Relaxed structures: MgAu3Cu

One point defect at a time was put into MgAu3Cu: Mg vacancy; Cu-on-Mg antisite; Au-on-Mg antisite. The perfect cell has 30 atoms. Its lattice was held, and the atoms relaxed.

MgAu3Cu (C2/c), relaxed in r2SCAN:
{"group": "C2/c", "cell": {"a": 4.743, "b": 14.854, "c": 4.749, "beta": 104.57}, "sites": [["Au", "4e", 0, 0.0575, 0.25], ["Au", "4e", 0, 0.2508, 0.25], ["Au", "4e", 0, 0.4444, 0.25], ["Cu", "4e", 0, 0.3529, 0.75], ["Mg", "4e", 0, 0.1524, 0.75]]}

MgAu3Cu (C2/c), relaxed in PBEsol:
{"group": "C2/c", "cell": {"a": 4.748, "b": 14.626, "c": 4.753, "beta": 106.08}, "sites": [["Au", "4e", 0, 0.0568, 0.25], ["Au", "4e", 0, 0.2509, 0.25], ["Au", "4e", 0, 0.4455, 0.25], ["Cu", "4e", 0, 0.3538, 0.75], ["Mg", "4e", 0, 0.1522, 0.75]]}

A neutral Mg vacancy in MgAu3Cu (C2/c), 30-atom cell, relaxed in r2SCAN:
29
Lattice="-5.8904 0 4.6567 1.224 -7.4268 4.5838 1.224 7.4268 4.5838" pbc="T T T"
Au -0.328 -0.852 1.167
Mg -0.861 -2.354 3.456
Au -3.206 -0.841 3.462
Au -0.861 0.869 3.456
Mg 0.897 -5.166 5.685
Cu 0.939 -2.206 5.745
Au -1.393 -0.852 5.745
Au 1.02 0.874 5.714
Au 1.048 3.672 5.705
Au -1.545 -3.755 5.791
Cu -3.806 -2.126 5.784
Au -3.806 0.801 5.784
Mg -1.395 2.261 5.811
Au -3.806 3.676 5.784
Cu -1.436 5.22 5.751
Au -4.328 -3.739 7.996
Au 0.363 -3.685 8.04
Au 0.363 -0.771 8.04
Cu 0.363 2.145 8.04
Cu -1.989 -5.221 8.092
Mg -2.001 -2.233 8.065
Au -4.405 -0.841 8.107
Au -2.062 0.89 8.144
Cu -4.399 2.206 8.061
Mg -4.387 5.193 8.088
Au -2.06 3.687 8.157
Au -2.582 -0.876 10.368
Au -0.294 0.874 10.366
Au -3.102 0.89 12.593

A neutral Mg vacancy in MgAu3Cu (C2/c), 30-atom cell, relaxed in PBEsol:
29
Lattice="-5.9561 0 4.708 1.1643 -7.3132 4.5416 1.1643 7.3132 4.5416" pbc="T T T"
Au -0.336 -0.83 1.162
Mg -0.907 -2.314 3.448
Au -0.907 0.844 3.448
Au -3.257 -0.813 3.492
Mg 0.826 -5.086 5.647
Cu 0.862 -2.15 5.699
Au -1.477 -0.83 5.734
Au 0.936 0.835 5.668
Au 0.969 3.614 5.657
Cu -1.512 5.163 5.739
Au -1.618 -3.7 5.781
Cu -3.885 -2.099 5.802
Au -3.885 0.778 5.802
Mg -1.476 2.227 5.79
Au -3.885 3.623 5.802
Au -4.434 -3.679 8.013
Au 0.257 -3.626 7.989
Mg -2.108 -2.194 8.047
Au 0.257 -0.744 7.989
Cu 0.257 2.102 7.989
Cu -2.104 -5.157 8.061
Au -4.512 -0.813 8.112
Au -2.166 0.863 8.115
Cu -4.502 2.157 8.084
Au -2.171 3.634 8.132
Mg -4.497 5.119 8.098
Au -2.721 -0.847 10.343
Au -0.421 0.835 10.31
Au -3.275 0.863 12.571

A neutral Cu-on-Mg antisite in MgAu3Cu (C2/c), 30-atom cell, relaxed in r2SCAN:
30
Lattice="-5.8904 0 4.6567 1.224 -7.4268 4.5838 1.224 7.4268 4.5838" pbc="T T T"
Au -0.324 -0.826 1.141
Mg -0.861 -2.294 3.456
Au -3.212 -0.838 3.478
Au -0.861 0.863 3.456
Mg 0.916 -5.175 5.71
Cu 0.92 -2.232 5.718
Au 1.001 0.854 5.716
Au 0.986 3.7 5.723
Au -1.483 -3.727 5.773
Cu -3.806 -2.155 5.784
Au -1.398 -0.826 5.771
Au -3.806 0.814 5.784
Mg -1.414 2.252 5.786
Au -3.806 3.679 5.784
Cu -1.417 5.195 5.778
Au -4.356 -3.722 8.039
Au 0.363 -3.696 8.04
Au 0.363 -0.797 8.04
Cu 0.363 2.158 8.04
Cu -2.008 -5.225 8.062
Mg -2.002 -2.246 8.064
Au -4.4 -0.838 8.09
Au -2.046 0.868 8.118
Cu -4.38 2.202 8.09
Au -2.032 3.705 8.114
Mg -4.386 5.181 8.088
Au -2.582 -0.896 10.368
Au -0.274 0.854 10.363
Cu -2.582 2.3 10.368
Au -3.118 0.868 12.618

A neutral Cu-on-Mg antisite in MgAu3Cu (C2/c), 30-atom cell, relaxed in PBEsol:
30
Lattice="-5.9561 0 4.708 1.1643 -7.3132 4.5416 1.1643 7.3132 4.5416" pbc="T T T"
Au -0.333 -0.808 1.141
Mg -0.907 -2.261 3.448
Au -0.907 0.84 3.448
Au -3.262 -0.81 3.504
Mg 0.844 -5.093 5.669
Cu 0.847 -2.177 5.674
Au 0.918 0.821 5.673
Au 0.914 3.639 5.674
Au -1.564 -3.674 5.763
Cu -3.885 -2.126 5.802
Au -1.48 -0.808 5.755
Au -3.885 0.788 5.802
Mg -1.494 2.22 5.768
Au -3.885 3.628 5.802
Cu -1.497 5.136 5.763
Cu -2.122 -5.159 8.034
Au 0.257 -3.635 7.989
Mg -2.109 -2.205 8.048
Au 0.257 -0.768 7.989
Cu 0.257 2.117 7.989
Au -4.461 -3.664 8.051
Au -4.508 -0.81 8.1
Au -2.151 0.844 8.092
Cu -4.484 2.154 8.111
Au -2.145 3.649 8.094
Mg -4.497 5.108 8.098
Au -2.721 -0.859 10.343
Au -0.403 0.821 10.305
Cu -2.721 2.248 10.343
Au -3.29 0.844 12.594

A neutral Au-on-Mg antisite in MgAu3Cu (C2/c), 30-atom cell, relaxed in r2SCAN:
30
Lattice="-5.8904 0 4.6567 1.224 -7.4268 4.5838 1.224 7.4268 4.5838" pbc="T T T"
Au -0.286 -0.832 1.119
Mg -0.861 -2.174 3.456
Au -3.253 -0.81 3.489
Au -0.861 0.837 3.456
Au -0.861 3.702 3.456
Mg 0.949 -5.202 5.75
Au -1.347 -3.698 5.711
Cu 0.929 -2.201 5.722
Au 0.934 0.812 5.736
Mg -1.446 2.225 5.746
Cu -3.806 -2.169 5.784
Au -1.435 -0.832 5.793
Au -3.806 0.824 5.784
Au -3.806 3.672 5.784
Au 0.85 3.729 5.785
Cu -1.426 5.225 5.774
Cu -2.023 -5.244 8.042
Au 0.363 -0.855 8.04
Cu 0.363 2.171 8.04
Au -1.936 3.745 7.996
Mg -2.019 -2.298 8.053
Au -4.359 -0.81 8.08
Au -1.996 0.845 8.076
Cu -4.365 2.182 8.11
Mg -4.368 5.129 8.099
Au -4.452 -3.681 8.157
Au -0.207 0.812 10.343
Au -2.582 -0.904 10.368
Au -2.582 2.386 10.368
Au -3.168 0.845 12.66

A neutral Au-on-Mg antisite in MgAu3Cu (C2/c), 30-atom cell, relaxed in PBEsol:
30
Lattice="-5.9561 0 4.708 1.1643 -7.3132 4.5416 1.1643 7.3132 4.5416" pbc="T T T"
Au -0.304 -0.811 1.125
Mg -0.907 -2.158 3.448
Au -0.907 0.821 3.448
Au -0.907 3.655 3.448
Au -3.294 -0.786 3.51
Mg 0.873 -5.117 5.704
Au -1.442 -3.648 5.704
Cu 0.852 -2.16 5.676
Au 0.861 0.787 5.692
Mg -1.523 2.197 5.733
Au 0.792 3.665 5.733
Cu -3.885 -2.135 5.802
Au -1.51 -0.811 5.771
Au -3.885 0.796 5.802
Au -3.885 3.624 5.802
Cu -1.501 5.153 5.761
Cu -2.132 -5.174 8.021
Mg -2.125 -2.251 8.036
Au 0.257 -0.819 7.989
Cu 0.257 2.128 7.989
Au -2.058 3.684 7.991
Au -4.475 -0.786 8.093
Au -2.108 0.822 8.054
Cu -4.473 2.139 8.124
Mg -4.481 5.062 8.109
Au -4.547 -3.629 8.154
Au -2.721 -0.867 10.343
Au -0.346 0.787 10.287
Au -2.721 2.326 10.343
Au -3.333 0.822 12.633
